Relaxed structures: Cu4InAu3Sn4

In Cu4InAu3Sn4, one Au atom in 6 (site 3 of 3) was replaced by Pd or Cd. All runs used one cell of 24 atoms, in which the atoms and the lattice relaxed.

Cu4InAu3Sn4 (P4mm), relaxed in PBE (Quantum ESPRESSO):
{"group": "P4mm", "cell": {"a": 4.3, "c": 12.668}, "sites": [["Au", "1a", 0, 0, 0.8694], ["Au", "1b", 0.5, 0.5, 0.3706], ["Au", "1b", 0.5, 0.5, 0.6274], ["Cu", "2c", 0, 0.5, 0.501], ["Cu", "2c", 0, 0.5, 0.9977], ["In", "1a", 0, 0, 0.1289], ["Sn", "1a", 0, 0, 0.3599], ["Sn", "1a", 0, 0, 0.6508], ["Sn", "1b", 0.5, 0.5, 0.1497], ["Sn", "1b", 0.5, 0.5, 0.8457]]}

Pd substituting for Au (site 3 of 3) in Cu4InAu3Sn4 (P4mm), 1 in 6, relaxed in PBE (Quantum ESPRESSO):
24
Lattice="-4.2715 4.2715 0 -4.2715 -4.2715 0 4.2715 0 12.7017" pbc="T T T"
In -4.272 0 1.636
In 0 0 1.636
Sn -2.136 -2.136 1.881
Sn -2.136 2.136 1.973
Sn -4.272 0 4.565
Sn 0 0 4.565
Au -2.136 -2.136 4.699
Au -2.136 2.136 4.76
Cu -2.136 -4.248 6.384
Cu -4.248 -2.136 6.384
Cu -0.023 -2.136 6.384
Cu -2.136 -0.023 6.384
Pd -2.136 -2.136 7.949
Au -2.136 2.136 7.983
Sn -4.272 0 8.266
Sn 0 0 8.266
Sn -2.136 -2.136 10.624
Sn -2.136 2.136 10.759
Au -4.272 0 11.034
Au 0 0 11.034
Cu -0.087 -2.136 12.664
Cu -2.136 -0.087 12.664
Cu 2.136 0.087 12.664
Cu 0.087 2.136 12.664

Cd substituting for Au (site 3 of 3) in Cu4InAu3Sn4 (P4mm), 1 in 6, relaxed in PBE (Quantum ESPRESSO):
24
Lattice="-4.3318 4.3318 0 -4.3318 -4.3318 0 4.3318 0 12.6549" pbc="T T T"
In -4.332 0 1.639
In 0 0 1.639
Sn -2.166 2.166 1.736
Sn -2.166 -2.166 1.991
Au -2.166 2.166 4.53
Sn -4.332 0 4.557
Sn 0 0 4.557
Au -2.166 -2.166 4.815
Cu -2.166 0.109 6.315
Cu -4.223 2.166 6.315
Cu -0.109 2.166 6.315
Cu -2.166 4.223 6.315
Cd -2.166 -2.166 7.884
Au -2.166 2.166 7.999
Sn -4.332 0 8.212
Sn 0 0 8.212
Sn -2.166 2.166 10.724
Sn -2.166 -2.166 10.832
Au -4.332 0 11.009
Au 0 0 11.009
Cu 0.108 -2.166 12.641
Cu 2.166 -0.108 12.641
Cu -2.166 0.108 12.641
Cu -0.108 2.166 12.641
